Relaxed structures: NiAg2In

Hydrostatic pressure was applied to NiAg2In. The atoms and the lattice relaxed at each pressure.

NiAg2In (P3m1), unstable to distortion according to a learned potential, relaxed in PBEsol (VASP):
{"group": "P3m1", "cell": {"a": 2.966, "c": 8.628}, "sites": [["Ag", "1a", 0, 0, 0.3711], ["Ag", "1c", "2/3", "1/3", 0.107], ["In", "1c", "2/3", "1/3", 0.6474], ["Ni", "1a", 0, 0, 0.8744]]}

NiAg2In (P3m1), unstable to distortion according to a learned potential, relaxed in r2SCAN (VASP):
{"group": "P3m1", "cell": {"a": 3.007, "c": 8.668}, "sites": [["Ag", "1a", 0, 0, 0.3712], ["Ag", "1c", "2/3", "1/3", 0.1057], ["In", "1c", "2/3", "1/3", 0.6493], ["Ni", "1a", 0, 0, 0.8738]]}

NiAg2In (P3m1), unstable to distortion according to a learned potential, relaxed in RPBE (SIESTA):
{"group": "P3m1", "cell": {"a": 3.063, "c": 9.015}, "sites": [["Ag", "1a", 0, 0, 0.3714], ["Ag", "1c", "2/3", "1/3", 0.1055], ["In", "1c", "2/3", "1/3", 0.6494], ["Ni", "1a", 0, 0, 0.8738]]}

NiAg2In (P3m1), at 2 GPa, relaxed in PBEsol (VASP):
{"group": "P3m1", "cell": {"a": 2.943, "c": 8.609}, "sites": [["Ag", "1a", 0, 0, 0.3713], ["Ag", "1c", "2/3", "1/3", 0.1074], ["In", "1c", "2/3", "1/3", 0.6469], ["Ni", "1a", 0, 0, 0.8745]]}

NiAg2In (P3m1), at 2 GPa, relaxed in RPBE (SIESTA):
{"group": "P3m1", "cell": {"a": 3.03, "c": 8.977}, "sites": [["Ag", "1a", 0, 0, 0.3713], ["Ag", "1c", "2/3", "1/3", 0.1062], ["In", "1c", "2/3", "1/3", 0.6484], ["Ni", "1a", 0, 0, 0.8741]]}

NiAg2In (P3m1), at 4 GPa, relaxed in PBEsol (VASP):
{"group": "P3m1", "cell": {"a": 2.922, "c": 8.591}, "sites": [["Ag", "1a", 0, 0, 0.3714], ["Ag", "1c", "2/3", "1/3", 0.1076], ["In", "1c", "2/3", "1/3", 0.6465], ["Ni", "1a", 0, 0, 0.8745]]}

NiAg2In (P3m1), at 4 GPa, relaxed in RPBE (SIESTA):
{"group": "P3m1", "cell": {"a": 3.009, "c": 8.922}, "sites": [["Ag", "1a", 0, 0, 0.3713], ["Ag", "1c", "2/3", "1/3", 0.1065], ["In", "1c", "2/3", "1/3", 0.6478], ["Ni", "1a", 0, 0, 0.8744]]}

NiAg2In (P3m1), at 6 GPa, relaxed in PBEsol (VASP):
{"group": "P3m1", "cell": {"a": 2.904, "c": 8.571}, "sites": [["Ag", "1a", 0, 0, 0.3715], ["Ag", "1c", "2/3", "1/3", 0.1079], ["In", "1c", "2/3", "1/3", 0.6461], ["Ni", "1a", 0, 0, 0.8746]]}

NiAg2In (P3m1), at 6 GPa, relaxed in RPBE (SIESTA):
{"group": "P3m1", "cell": {"a": 2.987, "c": 8.88}, "sites": [["Ag", "1a", 0, 0, 0.3713], ["Ag", "1c", "2/3", "1/3", 0.1069], ["In", "1c", "2/3", "1/3", 0.6472], ["Ni", "1a", 0, 0, 0.8747]]}

NiAg2In (P3m1), at 8 GPa, relaxed in PBEsol (VASP):
{"group": "P3m1", "cell": {"a": 2.887, "c": 8.549}, "sites": [["Ag", "1a", 0, 0, 0.3716], ["Ag", "1c", "2/3", "1/3", 0.1081], ["In", "1c", "2/3", "1/3", 0.6457], ["Ni", "1a", 0, 0, 0.8746]]}

NiAg2In (P3m1), at 8 GPa, relaxed in r2SCAN (VASP):
{"group": "P3m1", "cell": {"a": 2.919, "c": 8.592}, "sites": [["Ag", "1a", 0, 0, 0.3715], ["Ag", "1c", "2/3", "1/3", 0.1071], ["In", "1c", "2/3", "1/3", 0.6471], ["Ni", "1a", 0, 0, 0.8742]]}

NiAg2In (P3m1), at 8 GPa, relaxed in RPBE (SIESTA):
{"group": "P3m1", "cell": {"a": 2.963, "c": 8.855}, "sites": [["Ag", "1a", 0, 0, 0.3713], ["Ag", "1c", "2/3", "1/3", 0.1074], ["In", "1c", "2/3", "1/3", 0.6467], ["Ni", "1a", 0, 0, 0.8746]]}
